Relaxed structures: NaBiF4

In NaBiF4, every Na atom was replaced by Li or Ag. Each began in the structure of NaBiF4, and the atoms and the lattice relaxed within its symmetry.

NaBiF4 (R-3m), relaxed in LDA (VASP):
{"group": "R-3m", "cell": {"a": 4.006, "c": 18.207}, "sites": [["Bi", "3b", 0, 0, 0.5], ["F", "6c", 0, 0, 0.1345], ["F", "6c", 0, 0, 0.3787], ["Na", "3a", 0, 0, 0]]}

NaBiF4 (R-3m), relaxed in r2SCAN+D3(BJ) (GPAW):
{"group": "R-3m", "cell": {"a": 4.055, "c": 18.565}, "sites": [["Bi", "3b", 0, 0, 0.5], ["F", "6c", 0, 0, 0.135], ["F", "6c", 0, 0, 0.3802], ["Na", "3a", 0, 0, 0]]}

NaBiF4 (R-3m), relaxed in PBE+D3 (SIESTA):
{"group": "R-3m", "cell": {"a": 4.132, "c": 19.058}, "sites": [["Bi", "3b", 0, 0, 0.5], ["F", "6c", 0, 0, 0.1359], ["F", "6c", 0, 0, 0.3813], ["Na", "3a", 0, 0, 0]]}

LiBiF4 (R-3m), unstable to distortion according to a learned potential, relaxed in PBE (GPAW):
{"group": "R-3m", "cell": {"a": 4.092, "c": 17.751}, "sites": [["Bi", "3b", 0, 0, 0.5], ["F", "6c", 0, 0, 0.1301], ["F", "6c", 0, 0, 0.3747], ["Li", "3a", 0, 0, 0]]}

LiBiF4 (R-3m), unstable to distortion according to a learned potential, relaxed in r2SCAN+D3(BJ) (GPAW):
{"group": "R-3m", "cell": {"a": 4.039, "c": 17.221}, "sites": [["Bi", "3b", 0, 0, 0.5], ["F", "6c", 0, 0, 0.129], ["F", "6c", 0, 0, 0.372], ["Li", "3a", 0, 0, 0]]}

LiBiF4 (R-3m), unstable to distortion according to a learned potential, relaxed in PBE+D3 (SIESTA):
{"group": "R-3m", "cell": {"a": 4.114, "c": 17.294}, "sites": [["Bi", "3b", 0, 0, 0.5], ["F", "6c", 0, 0, 0.1284], ["F", "6c", 0, 0, 0.3706], ["Li", "3a", 0, 0, 0]]}

AgBiF4 (R-3m), relaxed in PBE (GPAW):
{"group": "R-3m", "cell": {"a": 4.144, "c": 19.893}, "sites": [["Ag", "3a", 0, 0, 0], ["Bi", "3b", 0, 0, 0.5], ["F", "6c", 0, 0, 0.1411], ["F", "6c", 0, 0, 0.3864]]}

AgBiF4 (R-3m), relaxed in r2SCAN+D3(BJ) (GPAW):
{"group": "R-3m", "cell": {"a": 4.085, "c": 19.171}, "sites": [["Ag", "3a", 0, 0, 0], ["Bi", "3b", 0, 0, 0.5], ["F", "6c", 0, 0, 0.1397], ["F", "6c", 0, 0, 0.3833]]}

AgBiF4 (R-3m), relaxed in PBE+D3 (SIESTA):
{"group": "R-3m", "cell": {"a": 4.149, "c": 19.61}, "sites": [["Ag", "3a", 0, 0, 0], ["Bi", "3b", 0, 0, 0.5], ["F", "6c", 0, 0, 0.1396], ["F", "6c", 0, 0, 0.3839]]}

AgBiF4 (R-3m), held on the lattice of NaBiF4, relaxed in LDA (VASP):
{"group": "R-3m", "cell": {"a": 4.006, "c": 18.208}, "sites": [["Ag", "3a", 0, 0, 0], ["Bi", "3b", 0, 0, 0.5], ["F", "6c", 0, 0, 0.1386], ["F", "6c", 0, 0, 0.3783]]}

AgBiF4 (R-3m), held on the lattice of NaBiF4, relaxed in PBE (GPAW):
{"group": "R-3m", "cell": {"a": 4.118, "c": 19.24}, "sites": [["Ag", "3a", 0, 0, 0], ["Bi", "3b", 0, 0, 0.5], ["F", "6c", 0, 0, 0.1404], ["F", "6c", 0, 0, 0.3834]]}

AgBiF4 (R-3m), held on the lattice of NaBiF4, relaxed in r2SCAN+D3(BJ) (GPAW):
{"group": "R-3m", "cell": {"a": 4.055, "c": 18.56}, "sites": [["Ag", "3a", 0, 0, 0], ["Bi", "3b", 0, 0, 0.5], ["F", "6c", 0, 0, 0.1396], ["F", "6c", 0, 0, 0.3803]]}

AgBiF4 (R-3m), held on the lattice of NaBiF4, relaxed in PBE+D3 (SIESTA):
{"group": "R-3m", "cell": {"a": 4.132, "c": 19.058}, "sites": [["Ag", "3a", 0, 0, 0], ["Bi", "3b", 0, 0, 0.5], ["F", "6c", 0, 0, 0.1395], ["F", "6c", 0, 0, 0.3813]]}
